Relaxed structures: YScAlN3

One point defect at a time was put into YScAlN3: Al vacancy; Y-on-Sc antisite; Al-on-Y antisite. The perfect cell has 24 atoms. Its lattice was held, and the atoms relaxed.

A neutral Al-on-Y antisite in YScAlN3 (P3m1), 24-atom cell, relaxed in PBE (VASP):
24
Lattice="6.4185 0 0 -3.2093 5.5586 0 0 0 7.7741" pbc="T T T"
Sc 0.008 0.019 0.053
Sc 3.184 0.019 0.053
Sc 1.596 2.829 0.138
Sc 4.805 2.747 0.183
N 4.805 0.939 1.325
N 1.596 0.929 1.417
N 0.009 3.727 1.381
N 3.182 3.727 1.381
Al 1.596 4.833 2.423
Al 0.109 1.736 2.639
Al 3.083 1.736 2.639
Al -1.613 4.645 2.56
N 0.037 5.511 3.588
N 3.155 5.511 3.588
N 4.805 2.766 3.653
N 1.596 2.385 3.906
Y 4.805 0.939 5.088
Y -0.009 3.735 5.058
Y 3.2 3.735 5.058
Al 1.596 1.089 5.482
N -1.613 4.825 6.443
N 0.051 1.837 6.537
N 3.141 1.837 6.537
N 1.596 4.645 6.558
